Computed properties of In2Al5N7 (I-4m2)

In2Al5N7 was built from In2Ga5N7 (I-4m2; itself made from GaN by substitution) by replacing Ga by Al.

How was it computed?
The geometry is from PBEsol (VASP, 520 eV cutoff) under symmetry constraints. Values from the machine-learned potential PET-OMat-S follow a separate relaxation.

Computing times, on virtual CPUs of a shared server
Method | k-points | One run
PBEsol (VASP) | 7×7×7 | 4 min on 1 CPU
PET-OMat-S | n/a | under 1 s on 1 CPU
One run is the wall time to compute the 14-atom cell from scratch, at fixed geometry with those k-points, plus any analysis of its bands, orbitals and charges, which differs between methods.

Where are the atoms?
The crystal is tetragonal (I-4m2). Its primitive cell in extended XYZ format, in Å:
14
Lattice="0 -3.2134 0 -3.2134 0 0 1.6067 -1.6067 -15.9366" pbc="T T T"
N 0 -1.607 -10.054
N -1.607 -3.213 -12.12
N 0 -1.607 -14.914
N 0 -1.607 -1.023
N -1.607 -3.213 -3.816
N 0 -1.607 -5.882
N -1.607 -3.213 -7.968
Al 0 -3.213 -9.011
Al -1.607 -1.607 -11.1
Al 0 0 0
Al 0 -3.213 -4.837
Al -1.607 -1.607 -6.926
In 0 -3.213 -13.516
In -1.607 -1.607 -2.42

Al has 4 N at 1.90 to 1.92 Å; In has 4 N at 2.13 Å.

What does the calculation predict?
Property | PBEsol | PET-OMat-S
Band gap (eV) | 1.71 | n/a
Formation energy (eV/atom) | −1.029 | −0.968
Volume per atom (Å³) | 11.75 | 12.02
Bulk modulus (GPa) | n/a | 168
Harmonic-mean electron mass (m_e) | 0.236 | n/a

In PBEsol the gap is direct; the valence edge is mainly N p; the conduction edge is mainly N s, In s and N p.

What is known of its stability?
At 0 K, PET-OMat-S finds no imaginary vibration in a supercell of 56 atoms.